LaYAg3Zn (Cm)

LaYAg3Zn was modelled from La2Ag3Zn (Cm) by replacing 50% of the La by Y in an ordered pattern.

We optimised the atoms and lattice with plane-wave r2SCAN in VASP, keeping the symmetry. For comparison we relaxed it with PBEsol (GPAW) and the machine-learned potential SevenNet-l3i5.

Computing times, on virtual CPUs of a shared Intel Xeon server
Method | k-points | One run
r2SCAN (VASP) | 9×9×7 | not given
r2SCAN (GPAW) | 9×9×7 | 5.2 min on 8 CPUs
PBEsol (GPAW) | 9×9×7 | 3.6 min on 8 CPUs
MGGAC (VASP) | 9×9×7 | not given
SevenNet-l3i5 | n/a | under 1 s on 1 CPU
One run is the wall time to compute the 6-atom cell from scratch, at fixed geometry with those k-points, plus any analysis of its bands, orbitals and charges, which differs between methods.

The density of states is a broadened average over interpolated bands, and can be 20% or more from the value at the Fermi level itself.

{"space_group": "Cm (No. 8)", "abc_angstrom": [10.774, 4.66, 7.18], "angles": [90, 131.44, 90], "sites": [["Zn", "2a", 0.6999, 0, 0.9994], ["Ag", "2a", 0.3553, 0, 0.1453], ["Ag", "2a", 0.3793, 0, 0.5949], ["Ag", "2a", 0.6938, 0, 0.3869], ["Y", "2a", 0.9962, 0, 0.9948], ["La", "2a", 0.0734, 0, 0.5678]]}

At 0 K, SevenNet-l3i5 finds no imaginary vibration in a supercell of 48 atoms.

Method | Formation energy (eV/atom) | Volume per atom (Å³) | Bulk modulus (GPa) | Density of states at E_F (states/eV per atom)
r2SCAN | −0.326 | 22.52 | n/a | 0.66
PBEsol | −0.320 | 21.59 | n/a | 0.67
SevenNet-l3i5 | −0.334 | 23.17 | 61 | n/a

It has no band gap in r2SCAN.